Relaxed structures: KMgSbBr2Cl4

In KMgSbBr2Cl4, every Mg atom was replaced by Ca, Ni or Zn. Each began in the structure of KMgSbBr2Cl4, and the atoms and the lattice relaxed within its symmetry.

KMgSbBr2Cl4 (C2), relaxed in r2SCAN+rVV10:
{"group": "C2", "cell": {"a": 6.932, "b": 11.55, "c": 6.77, "beta": 93.8}, "sites": [["Br", "4c", 0.2107, 0.8188, 0.7506], ["Cl", "4c", 0.144, 0.4871, 0.7141], ["Cl", "4c", 0.1861, 0.1837, 0.7043], ["K", "2a", 0, 0.0249, 0], ["Mg", "2b", 0, 0.3303, 0.5], ["Sb", "2b", 0, 0.6656, 0.5]]}

KCaSbBr2Cl4 (C2), relaxed in PBEsol:
{"group": "C2", "cell": {"a": 7.127, "b": 12.175, "c": 6.831, "beta": 92.97}, "sites": [["Br", "4c", 0.1878, 0.8141, 0.7491], ["Ca", "2b", 0, 0.3315, 0.5], ["Cl", "4c", 0.139, 0.4999, 0.722], ["Cl", "4c", 0.1977, 0.1777, 0.7105], ["K", "2a", 0, 0.0212, 0], ["Sb", "2b", 0, 0.6638, 0.5]]}

KCaSbBr2Cl4 (C2), relaxed in r2SCAN:
{"group": "C2", "cell": {"a": 7.198, "b": 12.245, "c": 6.843, "beta": 93.07}, "sites": [["Br", "4c", 0.1875, 0.815, 0.7499], ["Ca", "2b", 0, 0.3312, 0.5], ["Cl", "4c", 0.1393, 0.5005, 0.7228], ["Cl", "4c", 0.1985, 0.1764, 0.71], ["K", "2a", 0, 0.0213, 0], ["Sb", "2b", 0, 0.6639, 0.5]]}

KCaSbBr2Cl4 (C2), relaxed in r2SCAN+rVV10:
{"group": "C2", "cell": {"a": 7.189, "b": 12.146, "c": 6.628, "beta": 93.35}, "sites": [["Br", "4c", 0.1896, 0.8159, 0.7577], ["Ca", "2b", 0, 0.3311, 0.5], ["Cl", "4c", 0.1363, 0.5004, 0.7327], ["Cl", "4c", 0.1991, 0.1756, 0.7148], ["K", "2a", 0, 0.0207, 0], ["Sb", "2b", 0, 0.6643, 0.5]]}

KNiSbBr2Cl4 (C2), spin-polarized, relaxed in PBEsol:
{"group": "C2", "cell": {"a": 6.764, "b": 11.313, "c": 6.937, "beta": 93.88}, "sites": [["Br", "4c", 0.2268, 0.8212, 0.7356], ["Cl", "4c", 0.1505, 0.4802, 0.6957], ["Cl", "4c", 0.1762, 0.188, 0.6934], ["K", "2a", 0, 0.0266, 0], ["Ni", "2b", 0, 0.3299, 0.5], ["Sb", "2b", 0, 0.6648, 0.5]]}

KNiSbBr2Cl4 (C2), spin-polarized, relaxed in r2SCAN:
{"group": "C2", "cell": {"a": 6.832, "b": 11.4, "c": 6.988, "beta": 93.9}, "sites": [["Br", "4c", 0.2229, 0.8211, 0.7379], ["Cl", "4c", 0.1515, 0.482, 0.6969], ["Cl", "4c", 0.1785, 0.186, 0.6941], ["K", "2a", 0, 0.0268, 0], ["Ni", "2b", 0, 0.3298, 0.5], ["Sb", "2b", 0, 0.6651, 0.5]]}

KNiSbBr2Cl4 (C2), spin-polarized, relaxed in r2SCAN+rVV10:
{"group": "C2", "cell": {"a": 6.824, "b": 11.275, "c": 6.808, "beta": 94.04}, "sites": [["Br", "4c", 0.2266, 0.8213, 0.7471], ["Cl", "4c", 0.1521, 0.4824, 0.7012], ["Cl", "4c", 0.1793, 0.1852, 0.6981], ["K", "2a", 0, 0.026, 0], ["Ni", "2b", 0, 0.3296, 0.5], ["Sb", "2b", 0, 0.6665, 0.5]]}

KZnSbBr2Cl4 (C2), relaxed in PBEsol:
{"group": "C2", "cell": {"a": 6.829, "b": 11.488, "c": 6.955, "beta": 93.56}, "sites": [["Br", "4c", 0.2155, 0.8194, 0.7374], ["Cl", "4c", 0.1461, 0.4845, 0.7041], ["Cl", "4c", 0.1816, 0.1863, 0.699], ["K", "2a", 0, 0.0246, 0], ["Sb", "2b", 0, 0.6646, 0.5], ["Zn", "2b", 0, 0.3303, 0.5]]}

KZnSbBr2Cl4 (C2), relaxed in r2SCAN:
{"group": "C2", "cell": {"a": 6.894, "b": 11.533, "c": 6.976, "beta": 93.83}, "sites": [["Br", "4c", 0.2137, 0.8195, 0.7402], ["Cl", "4c", 0.1467, 0.4843, 0.7043], ["Cl", "4c", 0.1821, 0.1853, 0.697], ["K", "2a", 0, 0.0261, 0], ["Sb", "2b", 0, 0.6653, 0.5], ["Zn", "2b", 0, 0.3303, 0.5]]}

KZnSbBr2Cl4 (C2), relaxed in r2SCAN+rVV10:
{"group": "C2", "cell": {"a": 6.883, "b": 11.424, "c": 6.786, "beta": 93.94}, "sites": [["Br", "4c", 0.2162, 0.8198, 0.7487], ["Cl", "4c", 0.1462, 0.4846, 0.7101], ["Cl", "4c", 0.1827, 0.1847, 0.7013], ["K", "2a", 0, 0.0255, 0], ["Sb", "2b", 0, 0.6662, 0.5], ["Zn", "2b", 0, 0.3301, 0.5]]}
